Relaxed structures: Sr4In2PN

A uniaxial stress strained Sr4In2PN along [100]. Positive strain is tensile. Indices refer to the conventional cell of the ordered crystal (Amm2). The atoms and the rest of the lattice relaxed, so that the only stress is the imposed one.

Sr4In2PN (Amm2), -2% uniaxial strain along [100], relaxed in PBE:
{"group": "Amm2", "cell": {"a": 5.447, "b": 3.949, "c": 22.568}, "sites": [["In", "2a", 0, 0, 0.9598], ["In", "2b", 0.5, 0, 0.0285], ["N", "2b", 0.5, 0, 0.81], ["P", "2a", 0, 0, 0.1922], ["Sr", "2a", 0, 0, 0.5978], ["Sr", "2a", 0, 0, 0.7947], ["Sr", "2b", 0.5, 0, 0.2309], ["Sr", "2b", 0.5, 0, 0.3861]]}

Sr4In2PN (Amm2), -1% uniaxial strain along [100], relaxed in PBE:
{"group": "Amm2", "cell": {"a": 5.503, "b": 3.941, "c": 22.454}, "sites": [["In", "2a", 0, 0, 0.0402], ["In", "2b", 0.5, 0, 0.9708], ["N", "2b", 0.5, 0, 0.1904], ["P", "2a", 0, 0, 0.8073], ["Sr", "2a", 0, 0, 0.2051], ["Sr", "2a", 0, 0, 0.4024], ["Sr", "2b", 0.5, 0, 0.614], ["Sr", "2b", 0.5, 0, 0.7699]]}

Sr4In2PN (Amm2), +1% uniaxial strain along [100], relaxed in PBE:
{"group": "Amm2", "cell": {"a": 5.614, "b": 3.926, "c": 22.248}, "sites": [["In", "2a", 0, 0, 0.9598], ["In", "2b", 0.5, 0, 0.0305], ["N", "2b", 0.5, 0, 0.8091], ["P", "2a", 0, 0, 0.1935], ["Sr", "2a", 0, 0, 0.5972], ["Sr", "2a", 0, 0, 0.7954], ["Sr", "2b", 0.5, 0, 0.2287], ["Sr", "2b", 0.5, 0, 0.3857]]}

Sr4In2PN (Amm2), +2% uniaxial strain along [100], relaxed in PBE:
{"group": "Amm2", "cell": {"a": 5.67, "b": 3.92, "c": 22.16}, "sites": [["In", "2a", 0, 0, 0.0402], ["In", "2b", 0.5, 0, 0.9689], ["N", "2b", 0.5, 0, 0.1912], ["P", "2a", 0, 0, 0.8061], ["Sr", "2a", 0, 0, 0.2044], ["Sr", "2a", 0, 0, 0.403], ["Sr", "2b", 0.5, 0, 0.6144], ["Sr", "2b", 0.5, 0, 0.7718]]}

Sr4In2PN (Amm2), +2% uniaxial strain along [100], other dimensions held, relaxed in PBE:
{"group": "Amm2", "cell": {"a": 5.67, "b": 3.933, "c": 22.347}, "sites": [["In", "2a", 0, 0, 0.04], ["In", "2b", 0.5, 0, 0.9697], ["N", "2b", 0.5, 0, 0.1913], ["P", "2a", 0, 0, 0.8059], ["Sr", "2a", 0, 0, 0.2048], ["Sr", "2a", 0, 0, 0.4021], ["Sr", "2b", 0.5, 0, 0.615], ["Sr", "2b", 0.5, 0, 0.7712]]}
